Relaxed structures: NaTiO2

One point defect at a time was put into NaTiO2: Na vacancy; O vacancy (3-fold site); Ti vacancy. The perfect cell has 28 atoms. Its lattice was held, and the atoms relaxed.

A neutral Na vacancy in NaTiO2 (R3m), 28-atom cell, relaxed in r2SCAN:
{"group": "R3", "cell": {"a": 7.812, "c": 16.802}, "sites": [["Na", "9b", 0.0604, 0.2565, 0.9269], ["Na", "9b", 0.1374, 0.7229, 0.2584], ["O", "3a", 0, 0, 0.0304], ["O", "3a", 0, 0, 0.8404], ["O", "9b", 0.0446, 0.2346, 0.4957], ["O", "9b", 0.05, 0.2439, 0.6925], ["O", "9b", 0.1417, 0.7164, 0.0319], ["O", "9b", 0.1418, 0.7143, 0.8273], ["Ti", "3a", 0, 0, 0.4221], ["Ti", "9b", 0.044, 0.236, 0.0976], ["Ti", "9b", 0.1579, 0.7144, 0.4301]]}

A neutral Na vacancy in NaTiO2 (R3m), 28-atom cell, relaxed in PBEsol:
{"group": "R3", "cell": {"a": 7.767, "c": 16.839}, "sites": [["Na", "9b", 0.0604, 0.2561, 0.9268], ["Na", "9b", 0.1383, 0.7241, 0.2586], ["O", "3a", 0, 0, 0.0291], ["O", "3a", 0, 0, 0.8376], ["O", "9b", 0.0454, 0.2349, 0.4962], ["O", "9b", 0.0501, 0.2421, 0.6929], ["O", "9b", 0.1412, 0.7137, 0.8278], ["O", "9b", 0.1412, 0.7158, 0.0317], ["Ti", "3a", 0, 0, 0.4235], ["Ti", "9b", 0.0432, 0.2353, 0.0973], ["Ti", "9b", 0.1543, 0.7155, 0.43]]}

A neutral O vacancy (3-fold site) in NaTiO2 (R3m), 28-atom cell, relaxed in r2SCAN:
{"group": "R3", "cell": {"a": 7.812, "c": 16.802}, "sites": [["Na", "3a", 0, 0, 0.4029], ["Na", "9b", 0.0488, 0.2435, 0.067], ["Na", "9b", 0.1403, 0.7129, 0.4022], ["O", "3a", 0, 0, 0.9772], ["O", "9b", 0.0484, 0.2366, 0.6414], ["O", "9b", 0.05, 0.2408, 0.836], ["O", "9b", 0.1418, 0.7147, 0.9738], ["O", "9b", 0.1435, 0.7146, 0.1721], ["Ti", "3a", 0, 0, 0.5748], ["Ti", "9b", 0.0452, 0.2307, 0.238], ["Ti", "9b", 0.151, 0.7184, 0.5724]]}

A neutral O vacancy (3-fold site) in NaTiO2 (R3m), 28-atom cell, relaxed in PBEsol:
{"group": "R3", "cell": {"a": 7.767, "c": 16.839}, "sites": [["Na", "3a", 0, 0, 0.4019], ["Na", "9b", 0.0496, 0.241, 0.0674], ["Na", "9b", 0.1407, 0.7128, 0.4023], ["O", "3a", 0, 0, 0.975], ["O", "9b", 0.048, 0.2379, 0.643], ["O", "9b", 0.0497, 0.2408, 0.836], ["O", "9b", 0.1421, 0.7155, 0.1711], ["O", "9b", 0.1425, 0.7143, 0.973], ["Ti", "3a", 0, 0, 0.5746], ["Ti", "9b", 0.0461, 0.2395, 0.2387], ["Ti", "9b", 0.1478, 0.7196, 0.5723]]}

A neutral Ti vacancy in NaTiO2 (R3m), 28-atom cell, relaxed in r2SCAN:
{"group": "R3", "cell": {"a": 7.812, "c": 16.802}, "sites": [["Na", "3a", 0, 0, 0.717], ["Na", "9b", 0.0543, 0.2335, 0.3543], ["Na", "9b", 0.1491, 0.7126, 0.6825], ["O", "3a", 0, 0, 0.2528], ["O", "3a", 0, 0, 0.4629], ["O", "9b", 0.0417, 0.2363, 0.1243], ["O", "9b", 0.0534, 0.2635, 0.9265], ["O", "9b", 0.1157, 0.7202, 0.454], ["O", "9b", 0.141, 0.7107, 0.2575], ["Ti", "9b", 0.0527, 0.25, 0.5257], ["Ti", "9b", 0.135, 0.7206, 0.8562]]}

A neutral Ti vacancy in NaTiO2 (R3m), 28-atom cell, relaxed in PBEsol:
{"group": "R3", "cell": {"a": 7.767, "c": 16.839}, "sites": [["Na", "3a", 0, 0, 0.7184], ["Na", "9b", 0.0539, 0.234, 0.3541], ["Na", "9b", 0.1486, 0.7132, 0.6825], ["O", "3a", 0, 0, 0.253], ["O", "3a", 0, 0, 0.4625], ["O", "9b", 0.0419, 0.2364, 0.1243], ["O", "9b", 0.0535, 0.2628, 0.9262], ["O", "9b", 0.1158, 0.7205, 0.4541], ["O", "9b", 0.1415, 0.711, 0.2573], ["Ti", "9b", 0.0524, 0.2492, 0.5255], ["Ti", "9b", 0.1357, 0.7208, 0.8564]]}
